Relaxed structures: RbLaCuO3

Hydrostatic pressure was applied to RbLaCuO3. The atoms and the lattice relaxed at each pressure.

RbLaCuO3 (Imm2), at 2 GPa, relaxed in PBEsol (VASP):
{"group": "Imm2", "cell": {"a": 3.625, "b": 4.025, "c": 12.272}, "sites": [["Cu", "2b", 0, 0.5, 0.0079], ["La", "2b", 0, 0.5, 0.3476], ["O", "2a", 0, 0, 0.9816], ["O", "2b", 0, 0.5, 0.1663], ["O", "2b", 0, 0.5, 0.8542], ["Rb", "2b", 0, 0.5, 0.6424]]}

RbLaCuO3 (Imm2), at 4 GPa, relaxed in PBEsol (VASP):
{"group": "Imm2", "cell": {"a": 3.594, "b": 3.996, "c": 12.242}, "sites": [["Cu", "2b", 0, 0.5, 0.008], ["La", "2b", 0, 0.5, 0.3475], ["O", "2a", 0, 0, 0.982], ["O", "2b", 0, 0.5, 0.1661], ["O", "2b", 0, 0.5, 0.8539], ["Rb", "2b", 0, 0.5, 0.6425]]}

RbLaCuO3 (Imm2), at 6 GPa, relaxed in PBEsol (VASP):
{"group": "Imm2", "cell": {"a": 3.565, "b": 3.972, "c": 12.212}, "sites": [["Cu", "2b", 0, 0.5, 0.008], ["La", "2b", 0, 0.5, 0.3474], ["O", "2a", 0, 0, 0.9824], ["O", "2b", 0, 0.5, 0.166], ["O", "2b", 0, 0.5, 0.8537], ["Rb", "2b", 0, 0.5, 0.6426]]}

RbLaCuO3 (Imm2), at 8 GPa, relaxed in PBEsol (VASP):
{"group": "Imm2", "cell": {"a": 3.538, "b": 3.95, "c": 12.183}, "sites": [["Cu", "2b", 0, 0.5, 0.008], ["La", "2b", 0, 0.5, 0.3473], ["O", "2a", 0, 0, 0.9828], ["O", "2b", 0, 0.5, 0.1659], ["O", "2b", 0, 0.5, 0.8534], ["Rb", "2b", 0, 0.5, 0.6427]]}
